Relaxed structures: Cu6Zn6In

One point defect at a time was put into Cu6Zn6In: In-on-Cu antisite (site 2 of 2); Zn vacancy (site 3 of 3). The perfect cell has 26 atoms. Its lattice was held, and the atoms relaxed.

A neutral In-on-Cu antisite (site 2 of 2) in Cu6Zn6In (C2/m), 26-atom cell, relaxed in r2SCAN:
26
Lattice="-2.4645 4.2055 -4.2699 2.4645 -4.2055 -4.2699 -7.3934 -4.2055 4.2699" pbc="T T T"
Zn -0.141 -0.054 -6.902
Zn -2.493 -0.02 -5.547
Zn -4.776 -1.278 -4.389
Cu -2.438 -2.269 -4.26
Zn -0.047 -1.286 -4.287
Cu -2.491 2.269 -4.28
Zn -2.436 0.02 -2.992
Zn -2.414 -4.224 -2.586
Cu -6.173 -6.215 -2.133
In -6.161 -2.103 -2.135
Cu -3.617 -2.084 -2.125
Cu -1.232 -2.103 -2.135
Cu 1.153 -2.121 -2.145
Cu -6.149 2.009 -2.137
Cu -3.697 2.103 -2.135
Zn -0.051 0.018 -1.684
Zn -4.788 0.054 -1.638
Zn -4.68 -4.266 -1.221
Cu -5.038 -6.467 -0.038
Zn -2.417 -2.919 0.017
Cu -4.82 -1.944 0.038
In -7.393 0 0
In -2.464 0 0
Zn -7.546 -2.928 0.12
Zn -5.178 -4.145 1.221
Cu -6.161 -2.103 2.135

A neutral In-on-Cu antisite (site 2 of 2) in Cu6Zn6In (C2/m), 26-atom cell, relaxed in PBEsol:
26
Lattice="-2.4558 4.1894 -4.2534 2.4558 -4.1894 -4.2534 -7.3671 -4.1892 4.2534" pbc="T T T"
Zn -0.135 -0.055 -6.898
Zn -2.484 -0.02 -5.533
Zn -4.774 -1.269 -4.37
Zn -0.041 -1.287 -4.273
Cu -2.478 2.242 -4.265
Cu -2.433 -2.242 -4.242
Zn -2.428 0.02 -2.974
Zn -2.41 -4.204 -2.593
Cu -6.15 -6.196 -2.128
In -6.139 -2.095 -2.127
Cu -3.607 -2.074 -2.115
Cu -1.228 -2.095 -2.127
Cu 1.151 -2.116 -2.139
Cu -6.129 2.007 -2.125
Cu -3.684 2.095 -2.127
Zn -0.045 0.015 -1.661
Zn -4.776 0.055 -1.609
Zn -4.674 -4.247 -1.223
Cu -5.014 -6.436 -0.038
Zn -2.415 -2.902 0.02
Cu -4.809 -1.942 0.038
In -7.367 0 0
In -2.456 0 0
Zn -7.504 -2.92 0.116
Zn -5.149 -4.131 1.223
Cu -6.139 -2.095 2.127

A neutral Zn vacancy (site 3 of 3) in Cu6Zn6In (C2/m), 26-atom cell, relaxed in r2SCAN:
25
Lattice="-2.4645 4.2055 -4.2699 2.4645 -4.2055 -4.2699 -7.3934 -4.2055 4.2699" pbc="T T T"
Cu -1.226 -2.106 -6.396
Zn -2.464 0 -5.543
Cu -2.499 -2.295 -4.262
Zn -4.981 -1.324 -4.292
Zn 0.042 -1.321 -4.273
Cu -2.43 2.295 -4.262
In 0 -4.205 -4.242
In -4.929 -4.205 -4.064
Zn -2.464 0 -2.99
Zn -7.325 -4.228 -2.422
Zn -2.533 -4.183 -2.422
Cu -3.72 -2.056 -2.117
Cu -1.239 -2.099 -2.126
Cu -6.175 -2.05 -2.148
Cu -1.209 2.056 -2.117
Zn -4.979 0.033 -1.752
Cu -4.894 -6.637 -0.003
Zn -7.341 -2.881 -0.022
Zn -2.506 -2.884 -0.003
Cu -4.964 -1.774 -0.003
Zn -4.929 -4.205 0.93
Cu -6.147 -6.326 2.104
Cu -6.147 -2.156 2.122
Cu -3.711 -2.084 2.104
Zn -7.343 -4.239 2.518

A neutral Zn vacancy (site 3 of 3) in Cu6Zn6In (C2/m), 26-atom cell, relaxed in PBEsol:
25
Lattice="-2.4558 4.1894 -4.2534 2.4558 -4.1894 -4.2534 -7.3671 -4.1892 4.2534" pbc="T T T"
Cu -1.222 -2.096 -6.373
Zn -2.456 0 -5.527
Zn -4.962 -1.318 -4.274
Zn 0.044 -1.318 -4.258
In 0 -4.189 -4.227
Cu -2.484 -2.278 -4.246
Cu -2.427 2.278 -4.246
In -4.911 -4.189 -4.069
Zn -2.456 0 -2.974
Zn -7.296 -4.209 -2.427
Zn -2.527 -4.17 -2.427
Cu -3.708 -2.053 -2.114
Cu -1.234 -2.093 -2.12
Cu -6.152 -2.042 -2.138
Cu -1.203 2.054 -2.114
Zn -4.957 0.032 -1.727
Cu -4.882 -6.593 -0.002
Zn -7.317 -2.871 -0.021
Zn -2.499 -2.871 -0.005
Cu -4.941 -1.786 -0.002
Zn -4.911 -4.189 0.942
Cu -6.124 -6.298 2.102
Cu -6.127 -2.147 2.116
Cu -3.699 -2.08 2.102
Zn -7.322 -4.221 2.527
